Crystal record: HfTi3Au4 (Fmm2)

HfTi3Au4 was derived from TiAu (Pmma) by replacing 25% of the Ti by Hf in an ordered pattern.

Method
Structure relaxed by r2SCAN in a DFT program. Relaxed separately: the hybrid HSE06, PBEsol and the machine-learned potential MACE-MPA-0.

Computing times, on virtual CPUs of a shared AMD EPYC server
Method | k-points | One run
r2SCAN | 8×8×8 | 3.8 min on 2 CPUs
PBEsol | 8×8×8 | 3.4 min on 1 CPU
HSE06 | 7×7×7 | 3 min on 16 CPUs
MACE-MPA-0 | n/a | under 1 s on 1 CPU
PBEsol+DMFT (w2dynamics) | 8×8×8 | not given
One run is the wall time to compute the 8-atom cell from scratch, at fixed geometry with those k-points, plus any analysis of its bands, orbitals and charges, which differs between methods. DMFT's k-points and times are for primitive cells, which can have fewer atoms, and one run covers its bands and all the iterations of its loop.

r2SCAN tends to overstate a metal's moments. HSE06 tends to make a metal's bands too wide and its moments too large, so a GGA is often nearer to measurement. The density of states is a broadened average over interpolated bands, and can be 20% or more from the value at the Fermi level itself. Bulk HfTi3Au4 was computed with parallel spins. At its relaxed geometry under PBEsol, the lower of two antiparallel starts ends within 15 meV per magnetic atom, so the true order is left open. That test may not hold for r2SCAN, which finds much larger moments.

Structure
data_HfTi3Au4
_symmetry_space_group_name_H-M 'Fmm2'
_symmetry_Int_Tables_number 42
_cell_length_a 6.063
_cell_length_b 9.318
_cell_length_c 9.914
_cell_angle_alpha 90
_cell_angle_beta 90
_cell_angle_gamma 90
loop_
_atom_site_label
_atom_site_fract_x
_atom_site_fract_y
_atom_site_fract_z
Hf1 0 0 0.4701
Ti1 0 0 0.9669
Ti2 0 0.2564 0.2794
Au1 0.2434 0 0.2154
Au2 0.25 0.25 0.0367

Stability
At 0 K, PBEsol finds no imaginary vibration at the zone centre. Its r2SCAN energy of mixing from TiAu and HfAu in the Pmma structure is −14 meV/atom.

Properties
Property | r2SCAN | HSE06 | PBEsol | MACE-MPA-0
Formation energy (eV/atom) | −0.488 | −0.477 | −0.443 | −0.375
Spin moment per atom (μB) | 0.50 | 0.55 | 0.34 | n/a
Volume per atom (Å³) | 17.50 | 17.65 | 17.00 | 17.73
Bulk modulus (GPa) | 145 | n/a | 145 | 130
Density of states within 0.4 eV of E_F (states/eV per atom) | 0.71 | 0.48 | 0.96 | n/a
Shear modulus (GPa) | 51 | n/a | 50 | 33

It has no band gap in r2SCAN. It has none in HSE06 either. Dynamical mean-field theory (PBEsol+DMFT in w2dynamics; U = 3.7 eV and J = 0.57 eV on Ti d) describes the paramagnet at 600 K. Such results depend on U and J. The paramagnet is a metal whose quasiparticles are damped, so its mass enhancement is rough. It has a mass enhancement of 1.7 and unscreened d moments of up to 0.7 μB.